CsHSe3 (P21)

CsHSe3 was derived from CsHS3 (P21) by replacing S by Se.

How was it computed?
r2SCAN: meta-GGA DFT (our DFT code), gave the structure
HSE06: hybrid DFT (VASP), relaxed for itself
PBEsol: plane-wave DFT (our DFT code), relaxed for itself
PBE0: hybrid DFT (VASP), relaxed for itself

Computing times, on virtual CPUs of a shared AMD EPYC server
Method | k-points | One run
r2SCAN (our DFT code) | 6×3×4 | 1.9 min on 1 CPU
PBEsol (our DFT code) | 6×3×4 | 81 s on 1 CPU
PBE0 (VASP) | 3×2×2 | not given
HSE06 (VASP) | 3×2×2 | not given
HSE06 (our DFT code) | 3×2×2 | 1.9 min on 1 CPU
One run is the wall time to compute the 10-atom cell from scratch, at fixed geometry with those k-points, plus any analysis of its bands, orbitals and charges, which differs between methods. Semilocal runs correct the energies, forces and stresses of PBE0 (VASP), HSE06 (VASP) and HSE06 (our DFT code) for a coarse k-mesh, and a single run's time leaves them out.

The PBE0 k-mesh misses a band edge, which was reached by a step of 0.18 eV along the r2SCAN bands. PBE0 is a global hybrid on PBE. PBE0 typically makes a semiconductor's gap 0.5 eV too wide. The HSE06 k-mesh is coarse, which can put its gap about 0.05 eV off.

Where are the atoms?
The crystal is monoclinic, P21 (No. 4), with a = 5.177 Å, b = 8.745 Å, c = 7.261 Å, β = 103.5°. Its sites are H 2a (0.146, 0.102, 0.771); Se 2a (0.607, 0.210, 0.612), 2a (0.092, 0.502, 0.325), 2a (0.531, 0.771, 0.113); Cs 2a (0.057, 0.070, 0.195).

What is known of its stability?
At 0 K, r2SCAN finds a vibration that is very soft or unstable, though the hybrid HSE06 in our DFT code finds no imaginary vibration at the zone centre.

What does the calculation predict?
Property | r2SCAN | HSE06 | PBEsol | PBE0
Band gap (eV) | 1.33 | 2.10 | 0.99 | 2.81
Formation energy (eV/atom) | −0.503 | −0.477 | −0.412 | n/a
Volume per atom (Å³) | 31.96 | 33.79 | 29.98 | 33.74
Bulk modulus (GPa) | n/a | n/a | 10 | n/a
Harmonic-mean electron mass (m_e) | 0.833 | 0.908 | 0.695 | n/a
Harmonic-mean hole mass (m_e) | n/a | 2.27 | 2.10 | n/a
Long-wavelength refractive index | 2.03 | n/a | 2.27 | n/a
Shear modulus (GPa) | n/a | n/a | 5 | n/a

In r2SCAN the gap is indirect; the valence edge is mainly Se p.